Crystal record: Ba2Sr2SeSTe2 (Pmm2)

This crystal was derived from Ba2SeTe (Pmmn) by replacing 50% of the Se by S in an ordered pattern, then making a 1 + 1 superlattice of Ba and Sr (010) planes (on the ordered crystal's own axes).

Method
VASP relaxed the cell in HSE06, with PBE PAW potentials (S, Se, Sr_sv, Te_GW, Ba_sv_GW), a 520 eV cutoff, Gaussian smearing of 0.02 eV, 25% exact exchange screened at 0.2 1/Å, and energies, forces and stresses corrected to twice the k-points along each axis by r2SCAN's change. A copy was also relaxed with r2SCAN (VASP) and the machine-learned potential PET-OMat-S.

Computing times, on virtual CPUs of a shared Intel Xeon server
Method | k-points | One run
HSE06 (VASP) | 4×3×2 | 6 min on 16 CPUs
r2SCAN (VASP) | 6×4×3 | 2.9 min on 4 CPUs
LAK (VASP) | 6×4×3 | 9.8 min on 1 CPU
MS1 (VASP) | 6×4×3 | 10 min on 1 CPU
r2SCAN0 (VASP) | 3×2×2 | 3.6 min on 4 CPUs
PET-OMat-S | n/a | under 1 s on 1 CPU
One run is the wall time to compute the 8-atom cell from scratch, at fixed geometry with those k-points, plus any analysis of its bands, orbitals and charges, which differs between methods. Semilocal runs correct the energies, forces and stresses of HSE06 (VASP) for a coarse k-mesh, and a single run's time leaves them out.

Spin-orbit coupling is left out of the properties listed below, though the crystal holds Te. The formation energy's elemental references include the S8 molecule. The HSE06 k-mesh is coarse, which can put its gap about 0.05 eV off.

Structure
The crystal is orthorhombic (Pmm2). Its primitive cell in fractional coordinates:
a, b, c = 4.637, 6.678, 9.38 Å; α, β, γ = 90°, 90°, 90°
S 0 0.5 0.8792
Se 0.5 0 0.1186
Te 0 0.5 0.3741
Te 0.5 0 0.6274
Sr 0 0 0.8869
Sr 0 0 0.3609
Ba 0.5 0.5 0.1058
Ba 0.5 0.5 0.647

Stability
At 0 K, PET-OMat-S finds it unstable, with imaginary vibration at the zone centre (down to 40i cm⁻¹).

Properties
Method | Band gap (eV) | Formation energy (eV/atom) | Volume per atom (Å³) | Harmonic-mean hole mass (m_e)
HSE06 | 2.43 | −2.094 | 36.31 | n/a
r2SCAN | 2.05 | −2.194 | 36.56 | 0.50
PET-OMat-S | n/a | −1.881 | 37.00 | n/a

In HSE06 the gap is nearly direct; the valence edge is mainly Te p; the conduction edge is mainly Sr d and Ba d. r2SCAN0 typically makes a semiconductor's gap 0.7 eV too wide. The hybrid r2SCAN0 in the program VASP disagrees on the band gap, giving 3.34 eV.